Relaxed structures: MgHgS2

In MgHgS2, every Hg atom was replaced by Zn or Pb. Each began in the structure of MgHgS2, and the atoms and the lattice relaxed within its symmetry.

MgHgS2 (P-4m2), relaxed in TPSS (VASP):
{"group": "P-4m2", "cell": {"a": 4.159, "c": 5.755}, "sites": [["Hg", "1a", 0, 0, 0], ["Mg", "1c", 0.5, 0.5, 0.5], ["S", "2g", 0, 0.5, 0.2691]]}

MgHgS2 (P-4m2), relaxed in WC (SIESTA):
{"group": "P-4m2", "cell": {"a": 4.154, "c": 5.665}, "sites": [["Hg", "1a", 0, 0, 0], ["Mg", "1c", 0.5, 0.5, 0.5], ["S", "2g", 0, 0.5, 0.2649]]}

MgZnS2 (P-4m2), relaxed in TPSS (VASP):
{"group": "P-4m2", "cell": {"a": 3.918, "c": 5.558}, "sites": [["Mg", "1c", 0.5, 0.5, 0.5], ["S", "2g", 0, 0.5, 0.2384], ["Zn", "1a", 0, 0, 0]]}

MgPbS2 (P-4m2), unstable to distortion according to a learned potential, relaxed in PBEsol (VASP):
{"group": "P-4m2", "cell": {"a": 4.233, "c": 6.282}, "sites": [["Mg", "1c", 0.5, 0.5, 0.5], ["Pb", "1a", 0, 0, 0], ["S", "2g", 0, 0.5, 0.2956]]}

MgPbS2 (P-4m2), unstable to distortion according to a learned potential, relaxed in LDA (Quantum ESPRESSO):
{"group": "P-4m2", "cell": {"a": 4.18, "c": 6.234}, "sites": [["Mg", "1c", 0.5, 0.5, 0.5], ["Pb", "1a", 0, 0, 0], ["S", "2g", 0, 0.5, 0.2959]]}

MgPbS2 (P-4m2), unstable to distortion according to a learned potential, relaxed in TPSS (VASP):
{"group": "P-4m2", "cell": {"a": 4.278, "c": 6.355}, "sites": [["Mg", "1c", 0.5, 0.5, 0.5], ["Pb", "1a", 0, 0, 0], ["S", "2g", 0, 0.5, 0.2967]]}

MgPbS2 (P-4m2), unstable to distortion according to a learned potential, relaxed in WC (SIESTA):
{"group": "P-4m2", "cell": {"a": 4.284, "c": 6.29}, "sites": [["Mg", "1c", 0.5, 0.5, 0.5], ["Pb", "1a", 0, 0, 0], ["S", "2g", 0, 0.5, 0.2951]]}

MgPbS2 (P-4m2), held on the lattice of MgHgS2, relaxed in PBEsol (VASP):
{"group": "P-4m2", "cell": {"a": 4.113, "c": 5.653}, "sites": [["Mg", "1c", 0.5, 0.5, 0.5], ["Pb", "1a", 0, 0, 0], ["S", "2g", 0, 0.5, 0.3049]]}

MgPbS2 (P-4m2), held on the lattice of MgHgS2, relaxed in LDA (Quantum ESPRESSO):
{"group": "P-4m2", "cell": {"a": 4.074, "c": 5.579}, "sites": [["Mg", "1c", 0.5, 0.5, 0.5], ["Pb", "1a", 0, 0, 0], ["S", "2g", 0, 0.5, 0.3059]]}

MgPbS2 (P-4m2), held on the lattice of MgHgS2, relaxed in TPSS (VASP):
{"group": "P-4m2", "cell": {"a": 4.159, "c": 5.755}, "sites": [["Mg", "1c", 0.5, 0.5, 0.5], ["Pb", "1a", 0, 0, 0], ["S", "2g", 0, 0.5, 0.306]]}
